Orthorhombic C2H3P5O2 from first principles

This crystal was modelled from C2H3N5O2 (P212121) by replacing N by P.

The geometry is from rVV10 (our DFT code, 420 eV cutoff) under symmetry constraints. Single-point runs followed with the hybrid HSE06+D3(BJ) (our DFT code) and TASK (VASP).

Computing times, on virtual CPUs of a shared AMD EPYC server
Method | k-points | One run
rVV10 (our DFT code) | 5×2×1 | 2 min on 2 CPUs
TASK (VASP) | 5×2×1 | not given
r2SCAN+D3(BJ) (GPAW) | 5×2×1 | not given
HISS (our DFT code) | 4×2×1 | 2.6 min on 2 CPUs
HSE06+D3(BJ) (our DFT code) | 4×2×1 | 2.4 min on 2 CPUs
One run is the wall time to compute the 48-atom cell from scratch, at fixed geometry with those k-points, plus any analysis of its bands, orbitals and charges, which differs between methods. Semilocal runs correct the energies, forces and stresses of HISS (our DFT code) and HSE06+D3(BJ) (our DFT code) for a coarse k-mesh, and a single run's time leaves them out.

An atom moved by 1.4 Å as the cell relaxed, so its bonds may not be those that it was built with. The formation energy's elemental references include diamond-cubic C and orthorhombic P. TASK is a meta-GGA for band gaps, whose exchange depends strongly on the kinetic energy density, with LDA correlation. The HSE06+D3(BJ) k-mesh is coarse, which can put its gap about 0.05 eV off.

The crystal is orthorhombic, P212121 (No. 19), with a = 3.972 Å, b = 10.431 Å, c = 18.126 Å. Its sites are H 4a (0.765, 0.1470, 0.0163), 4a (0.791, 0.1219, 0.1829), 4a (0.152, 0.2726, 0.5947); C 4a (0.682, 0.0542, 0.1441), 4a (0.077, 0.1720, 0.5897); P 4a (0.140, 0.0843, 0.5108), 4a (0.491, 0.1017, 0.0596), 4a (0.385, 0.3994, 0.3340), 4a (0.225, 0.2788, 0.2459), 4a (0.119, 0.4225, 0.1669); O 4a (0.090, 0.8674, 0.3944), 4a (0.240, 0.5578, 0.1724).

At 0 K, rVV10 finds no imaginary vibration at the zone centre.

Band gap (eV): rVV10 gives 1.01, HSE06+D3(BJ) gives 1.72, TASK gives 1.42
Formation energy (eV/atom): rVV10 gives −0.230
Volume per atom (Å³): rVV10 gives 15.65
Bulk modulus (GPa): rVV10 gives 11

In rVV10 the gap is indirect; the valence edge is mainly P p; the conduction edge is mainly P p and C p. Local-orbital LDA in the program CP2K disagrees on the volume per atom, giving 14.20 Å³. The machine-learned potential SevenNet-l3i5+D3(BJ) has no result, as it relaxes the crystal to another structure.